Relaxed structures: Hf2Ti2C3N

Hydrostatic pressure was applied to Hf2Ti2C3N. The atoms and the lattice relaxed at each pressure.

Hf2Ti2C3N (R3m), relaxed in optB88-vdW (CP2K):
{"group": "R3m", "cell": {"a": 3.167, "c": 30.78}, "sites": [["C", "3a", 0, 0, 0.2513], ["C", "3a", 0, 0, 0.5038], ["C", "3a", 0, 0, 0.7484], ["Hf", "3a", 0, 0, 0.1276], ["Hf", "3a", 0, 0, 0.3735], ["N", "3a", 0, 0, 0.9972], ["Ti", "3a", 0, 0, 0.6213], ["Ti", "3a", 0, 0, 0.8768]]}

Hf2Ti2C3N (R3m), at 3 GPa, relaxed in PBE (VASP):
{"group": "R3m", "cell": {"a": 3.164, "c": 30.755}, "sites": [["C", "3a", 0, 0, 0.2515], ["C", "3a", 0, 0, 0.4957], ["C", "3a", 0, 0, 0.7488], ["Hf", "3a", 0, 0, 0.6268], ["Hf", "3a", 0, 0, 0.8723], ["N", "3a", 0, 0, 0.0032], ["Ti", "3a", 0, 0, 0.1231], ["Ti", "3a", 0, 0, 0.3787]]}

Hf2Ti2C3N (R3m), at 3 GPa, relaxed in optB88-vdW (CP2K):
{"group": "R3m", "cell": {"a": 3.155, "c": 30.66}, "sites": [["C", "3a", 0, 0, 0.2516], ["C", "3a", 0, 0, 0.4961], ["C", "3a", 0, 0, 0.7488], ["Hf", "3a", 0, 0, 0.6265], ["Hf", "3a", 0, 0, 0.8724], ["N", "3a", 0, 0, 0.0029], ["Ti", "3a", 0, 0, 0.1232], ["Ti", "3a", 0, 0, 0.3787]]}

Hf2Ti2C3N (R3m), at 6 GPa, relaxed in PBE (VASP):
{"group": "R3m", "cell": {"a": 3.152, "c": 30.637}, "sites": [["C", "3a", 0, 0, 0.2515], ["C", "3a", 0, 0, 0.4957], ["C", "3a", 0, 0, 0.7488], ["Hf", "3a", 0, 0, 0.6268], ["Hf", "3a", 0, 0, 0.8723], ["N", "3a", 0, 0, 0.0033], ["Ti", "3a", 0, 0, 0.123], ["Ti", "3a", 0, 0, 0.3786]]}

Hf2Ti2C3N (R3m), at 6 GPa, relaxed in optB88-vdW (CP2K):
{"group": "R3m", "cell": {"a": 3.143, "c": 30.546}, "sites": [["C", "3a", 0, 0, 0.2512], ["C", "3a", 0, 0, 0.504], ["C", "3a", 0, 0, 0.7485], ["Hf", "3a", 0, 0, 0.1276], ["Hf", "3a", 0, 0, 0.3734], ["N", "3a", 0, 0, 0.997], ["Ti", "3a", 0, 0, 0.6214], ["Ti", "3a", 0, 0, 0.8769]]}

Hf2Ti2C3N (R3m), at 12 GPa, relaxed in PBE (VASP):
{"group": "R3m", "cell": {"a": 3.13, "c": 30.417}, "sites": [["C", "3a", 0, 0, 0.2512], ["C", "3a", 0, 0, 0.5045], ["C", "3a", 0, 0, 0.7486], ["Hf", "3a", 0, 0, 0.1277], ["Hf", "3a", 0, 0, 0.3731], ["N", "3a", 0, 0, 0.9965], ["Ti", "3a", 0, 0, 0.6214], ["Ti", "3a", 0, 0, 0.8771]]}

Hf2Ti2C3N (R3m), at 12 GPa, relaxed in optB88-vdW (CP2K):
{"group": "R3m", "cell": {"a": 3.122, "c": 30.333}, "sites": [["C", "3a", 0, 0, 0.2512], ["C", "3a", 0, 0, 0.5041], ["C", "3a", 0, 0, 0.7485], ["Hf", "3a", 0, 0, 0.1276], ["Hf", "3a", 0, 0, 0.3733], ["N", "3a", 0, 0, 0.9968], ["Ti", "3a", 0, 0, 0.6215], ["Ti", "3a", 0, 0, 0.877]]}
